Relaxed structures: Nb3MoRu2

Biaxial strain was applied to Nb3MoRu2 in the (001) plane. Positive strain is tensile. The atoms and the rest of the lattice relaxed, so that the only stress is the imposed one.

Nb3MoRu2 (P4/mmm), relaxed in BEEF-vdW (VASP):
{"group": "P4/mmm", "cell": {"a": 3.207, "c": 9.54}, "sites": [["Mo", "1d", 0.5, 0.5, 0.5], ["Nb", "1a", 0, 0, 0], ["Nb", "2g", 0, 0, 0.3366], ["Ru", "2h", 0.5, 0.5, 0.1615]]}

Nb3MoRu2 (P4/mmm), -2% biaxial strain in the (001) plane, relaxed in r2SCAN (VASP):
{"group": "P4/mmm", "cell": {"a": 3.124, "c": 9.681}, "sites": [["Mo", "1d", 0.5, 0.5, 0.5], ["Nb", "1a", 0, 0, 0], ["Nb", "2g", 0, 0, 0.3366], ["Ru", "2h", 0.5, 0.5, 0.1642]]}

Nb3MoRu2 (P4/mmm), -2% biaxial strain in the (001) plane, relaxed in PBEsol (VASP):
{"group": "P4/mmm", "cell": {"a": 3.104, "c": 9.619}, "sites": [["Mo", "1d", 0.5, 0.5, 0.5], ["Nb", "1a", 0, 0, 0], ["Nb", "2g", 0, 0, 0.3364], ["Ru", "2h", 0.5, 0.5, 0.1655]]}

Nb3MoRu2 (P4/mmm), -2% biaxial strain in the (001) plane, relaxed in BEEF-vdW (VASP):
{"group": "P4/mmm", "cell": {"a": 3.143, "c": 9.738}, "sites": [["Mo", "1d", 0.5, 0.5, 0.5], ["Nb", "1a", 0, 0, 0], ["Nb", "2g", 0, 0, 0.3367], ["Ru", "2h", 0.5, 0.5, 0.1651]]}

Nb3MoRu2 (P4/mmm), -1% biaxial strain in the (001) plane, relaxed in r2SCAN (VASP):
{"group": "P4/mmm", "cell": {"a": 3.156, "c": 9.586}, "sites": [["Mo", "1d", 0.5, 0.5, 0.5], ["Nb", "1a", 0, 0, 0], ["Nb", "2g", 0, 0, 0.3369], ["Ru", "2h", 0.5, 0.5, 0.1623]]}

Nb3MoRu2 (P4/mmm), -1% biaxial strain in the (001) plane, relaxed in PBEsol (VASP):
{"group": "P4/mmm", "cell": {"a": 3.135, "c": 9.507}, "sites": [["Mo", "1d", 0.5, 0.5, 0.5], ["Nb", "1a", 0, 0, 0], ["Nb", "2g", 0, 0, 0.3364], ["Ru", "2h", 0.5, 0.5, 0.1628]]}

Nb3MoRu2 (P4/mmm), -1% biaxial strain in the (001) plane, relaxed in BEEF-vdW (VASP):
{"group": "P4/mmm", "cell": {"a": 3.175, "c": 9.628}, "sites": [["Mo", "1d", 0.5, 0.5, 0.5], ["Nb", "1a", 0, 0, 0], ["Nb", "2g", 0, 0, 0.3367], ["Ru", "2h", 0.5, 0.5, 0.1627]]}

Nb3MoRu2 (P4/mmm), +1% biaxial strain in the (001) plane, relaxed in r2SCAN (VASP):
{"group": "P4/mmm", "cell": {"a": 3.22, "c": 9.43}, "sites": [["Mo", "1d", 0.5, 0.5, 0.5], ["Nb", "1a", 0, 0, 0], ["Nb", "2g", 0, 0, 0.3365], ["Ru", "2h", 0.5, 0.5, 0.1606]]}

Nb3MoRu2 (P4/mmm), +1% biaxial strain in the (001) plane, relaxed in PBEsol (VASP):
{"group": "P4/mmm", "cell": {"a": 3.199, "c": 9.336}, "sites": [["Mo", "1d", 0.5, 0.5, 0.5], ["Nb", "1a", 0, 0, 0], ["Nb", "2g", 0, 0, 0.3359], ["Ru", "2h", 0.5, 0.5, 0.1609]]}

Nb3MoRu2 (P4/mmm), +1% biaxial strain in the (001) plane, relaxed in BEEF-vdW (VASP):
{"group": "P4/mmm", "cell": {"a": 3.239, "c": 9.462}, "sites": [["Mo", "1d", 0.5, 0.5, 0.5], ["Nb", "1a", 0, 0, 0], ["Nb", "2g", 0, 0, 0.3362], ["Ru", "2h", 0.5, 0.5, 0.1609]]}

Nb3MoRu2 (P4/mmm), +2% biaxial strain in the (001) plane, relaxed in r2SCAN (VASP):
{"group": "P4/mmm", "cell": {"a": 3.252, "c": 9.359}, "sites": [["Mo", "1d", 0.5, 0.5, 0.5], ["Nb", "1a", 0, 0, 0], ["Nb", "2g", 0, 0, 0.3361], ["Ru", "2h", 0.5, 0.5, 0.1603]]}

Nb3MoRu2 (P4/mmm), +2% biaxial strain in the (001) plane, relaxed in PBEsol (VASP):
{"group": "P4/mmm", "cell": {"a": 3.23, "c": 9.264}, "sites": [["Mo", "1d", 0.5, 0.5, 0.5], ["Nb", "1a", 0, 0, 0], ["Nb", "2g", 0, 0, 0.3354], ["Ru", "2h", 0.5, 0.5, 0.1606]]}

Nb3MoRu2 (P4/mmm), +2% biaxial strain in the (001) plane, relaxed in BEEF-vdW (VASP):
{"group": "P4/mmm", "cell": {"a": 3.271, "c": 9.391}, "sites": [["Mo", "1d", 0.5, 0.5, 0.5], ["Nb", "1a", 0, 0, 0], ["Nb", "2g", 0, 0, 0.3358], ["Ru", "2h", 0.5, 0.5, 0.1606]]}

Nb3MoRu2 (P4/mmm), +2% biaxial strain in the (001) plane, other dimensions held, relaxed in r2SCAN (VASP):
{"group": "P4/mmm", "cell": {"a": 3.252, "c": 9.505}, "sites": [["Mo", "1d", 0.5, 0.5, 0.5], ["Nb", "1a", 0, 0, 0], ["Nb", "2g", 0, 0, 0.3368], ["Ru", "2h", 0.5, 0.5, 0.1599]]}

Nb3MoRu2 (P4/mmm), +2% biaxial strain in the (001) plane, other dimensions held, relaxed in PBEsol (VASP):
{"group": "P4/mmm", "cell": {"a": 3.23, "c": 9.417}, "sites": [["Mo", "1d", 0.5, 0.5, 0.5], ["Nb", "1a", 0, 0, 0], ["Nb", "2g", 0, 0, 0.3361], ["Ru", "2h", 0.5, 0.5, 0.1603]]}

Nb3MoRu2 (P4/mmm), +2% biaxial strain in the (001) plane, other dimensions held, relaxed in BEEF-vdW (VASP):
{"group": "P4/mmm", "cell": {"a": 3.271, "c": 9.54}, "sites": [["Mo", "1d", 0.5, 0.5, 0.5], ["Nb", "1a", 0, 0, 0], ["Nb", "2g", 0, 0, 0.3365], ["Ru", "2h", 0.5, 0.5, 0.1603]]}
